Relaxed structures: Bi2Se3

The amount of Sb in a sheet of Bi2Se3 was varied, by putting it in place of one Se atom (3-fold site) in cells of 35, 20 and 10 atoms. In each cell the atoms and the in-plane lattice relaxed.

Sb substituting for Se (3-fold site) in a sheet of Bi2Se3, 4.76% Sb, spin-polarized, relaxed in PBEsol (GPAW):
35
Lattice="-2.0564 10.6852 0 -8.2255 -7.1235 0 0 0 20.027" pbc="T T F"
Se -8.257 -2.38 6.504
Se -4.11 -2.357 6.52
Se -6.169 1.187 6.538
Se -2.036 1.163 6.504
Se -4.129 4.742 6.52
Se -8.214 4.779 6.504
Se -2.043 8.3 6.52
Bi -8.225 -4.749 8.05
Bi -6.169 -1.185 8.102
Bi -2.047 -1.179 8.071
Bi -8.224 2.373 8.102
Bi -4.115 2.374 8.102
Bi -6.181 5.94 8.071
Bi -2.054 5.924 8.071
Se -6.185 -3.574 10.014
Se -8.237 0.047 9.972
Se -4.148 -0.033 9.972
Se -0.003 0.02 10.014
Se -6.123 3.548 9.972
Se -2.038 3.555 10.014
Se -4.113 7.123 10.019
Bi -4.117 -2.379 11.909
Bi -6.169 1.187 11.891
Bi -4.107 4.748 11.909
Bi -2.058 8.317 11.909
Bi -8.226 -2.419 11.987
Bi -2.017 1.209 11.987
Bi -8.264 4.772 11.987
Se -6.177 -1.172 13.472
Se -2.058 -1.193 13.481
Se -8.208 2.373 13.472
Se -4.122 2.36 13.472
Se -6.163 5.937 13.481
Se -2.06 5.941 13.481
Sb -8.225 -4.749 13.878

Sb substituting for Se (3-fold site) in a sheet of Bi2Se3, 8.33% Sb, spin-polarized, relaxed in PBEsol (GPAW):
20
Lattice="8.2267 0 0 -4.1134 7.1245 0 0 0 20.027" pbc="T T F"
Se 2.042 1.196 6.511
Se 6.185 1.196 6.511
Se 0 4.733 6.511
Se 4.113 4.75 6.5
Bi 0 2.375 8.072
Bi 4.113 2.377 8.077
Bi -2.058 5.936 8.077
Bi 2.058 5.936 8.077
Se 4.113 0 9.927
Se 0 0.001 10.015
Se -2.056 3.562 10.015
Se 2.056 3.562 10.015
Bi 4.113 4.75 11.885
Bi 2.044 1.195 11.956
Bi 6.182 1.195 11.956
Bi 0 4.735 11.956
Se 4.113 2.366 13.471
Se -2.049 5.941 13.471
Se 2.049 5.941 13.471
Sb 0 2.375 13.798

Sb substituting for Se (3-fold site) in a sheet of Bi2Se3, 16.7% Sb, relaxed in PBEsol (GPAW):
10
Lattice="-6.2959 3.6349 0 -1.9939 -3.4536 0 0 0 20.027" pbc="T T F"
Se -6.299 1.335 6.443
Se -2.145 1.238 6.482
Bi -4.257 2.457 7.996
Bi -2.095 -1.093 8.075
Se -4.094 0.061 9.95
Se -6.267 3.618 9.996
Bi -2.11 1.218 11.882
Bi -6.257 1.31 11.982
Se -4.102 2.368 13.483
Sb -1.986 -1.156 13.847
